Relaxed structures: Ti3Ag4

One point defect at a time was put into Ti3Ag4: Ag-on-Ti antisite (next to 6 Ag and 8 Ti); Ag vacancy (next to 9 Ag and 5 Ti). The perfect cell has 35 atoms. Its lattice was held, and the atoms relaxed.

A neutral Ag-on-Ti antisite (next to 6 Ag and 8 Ti) in Ti3Ag4 (I4/mmm), 35-atom cell, spin-polarized, relaxed in r2SCAN (doubtful):
{"group": "I4", "cell": {"a": 7.416, "c": 21.497}, "sites": [["Ag", "2a", 0, 0, 0.0789], ["Ag", "2a", 0, 0, 0.2305], ["Ag", "2a", 0, 0, 0.371], ["Ag", "2a", 0, 0, 0.6595], ["Ag", "2a", 0, 0, 0.9419], ["Ag", "8c", 0.0982, 0.3031, 0.7299], ["Ag", "8c", 0.099, 0.3025, 0.8703], ["Ag", "8c", 0.1004, 0.2959, 0.1573], ["Ag", "8c", 0.1027, 0.2994, 0.4424], ["Ti", "2a", 0, 0, 0.513], ["Ti", "2a", 0, 0, 0.8007], ["Ti", "8c", 0.0956, 0.2982, 0.5878], ["Ti", "8c", 0.1021, 0.2976, 0.3004], ["Ti", "8c", 0.1027, 0.3078, 0.013]]}

A neutral Ag-on-Ti antisite (next to 6 Ag and 8 Ti) in Ti3Ag4 (I4/mmm), 35-atom cell, spin-polarized, relaxed in PBEsol:
{"group": "I4", "cell": {"a": 7.386, "c": 21.079}, "sites": [["Ag", "2a", 0, 0, 0.0788], ["Ag", "2a", 0, 0, 0.2312], ["Ag", "2a", 0, 0, 0.3704], ["Ag", "2a", 0, 0, 0.6595], ["Ag", "2a", 0, 0, 0.9416], ["Ag", "8c", 0.0981, 0.3028, 0.7303], ["Ag", "8c", 0.099, 0.3025, 0.87], ["Ag", "8c", 0.1002, 0.2959, 0.1576], ["Ag", "8c", 0.1027, 0.2991, 0.4422], ["Ti", "2a", 0, 0, 0.5128], ["Ti", "2a", 0, 0, 0.8008], ["Ti", "8c", 0.0961, 0.2988, 0.5881], ["Ti", "8c", 0.1019, 0.2981, 0.3004], ["Ti", "8c", 0.1028, 0.3079, 0.0126]]}

A neutral Ag vacancy (next to 9 Ag and 5 Ti) in Ti3Ag4 (I4/mmm), 35-atom cell, spin-polarized, relaxed in r2SCAN:
{"group": "I4", "cell": {"a": 7.416, "c": 21.497}, "sites": [["Ag", "2a", 0, 0, 0.3748], ["Ag", "2a", 0, 0, 0.6581], ["Ag", "2a", 0, 0, 0.9406], ["Ag", "8c", 0.0863, 0.3037, 0.7299], ["Ag", "8c", 0.0927, 0.3055, 0.8672], ["Ag", "8c", 0.0984, 0.278, 0.1611], ["Ag", "8c", 0.1028, 0.3001, 0.4424], ["Ti", "2a", 0, 0, 0.0839], ["Ti", "2a", 0, 0, 0.5154], ["Ti", "2a", 0, 0, 0.7998], ["Ti", "8c", 0.0964, 0.2736, 0.2965], ["Ti", "8c", 0.0973, 0.305, 0.5892], ["Ti", "8c", 0.1019, 0.301, 0.013]]}

A neutral Ag vacancy (next to 9 Ag and 5 Ti) in Ti3Ag4 (I4/mmm), 35-atom cell, spin-polarized, relaxed in PBEsol:
{"group": "I4", "cell": {"a": 7.386, "c": 21.079}, "sites": [["Ag", "2a", 0, 0, 0.3736], ["Ag", "2a", 0, 0, 0.6585], ["Ag", "2a", 0, 0, 0.9404], ["Ag", "8c", 0.0872, 0.3041, 0.7302], ["Ag", "8c", 0.0933, 0.3051, 0.8671], ["Ag", "8c", 0.0983, 0.2771, 0.1612], ["Ag", "8c", 0.1026, 0.2997, 0.4421], ["Ti", "2a", 0, 0, 0.084], ["Ti", "2a", 0, 0, 0.5148], ["Ti", "2a", 0, 0, 0.7996], ["Ti", "8c", 0.0968, 0.305, 0.5896], ["Ti", "8c", 0.097, 0.2763, 0.2969], ["Ti", "8c", 0.1017, 0.3009, 0.0126]]}
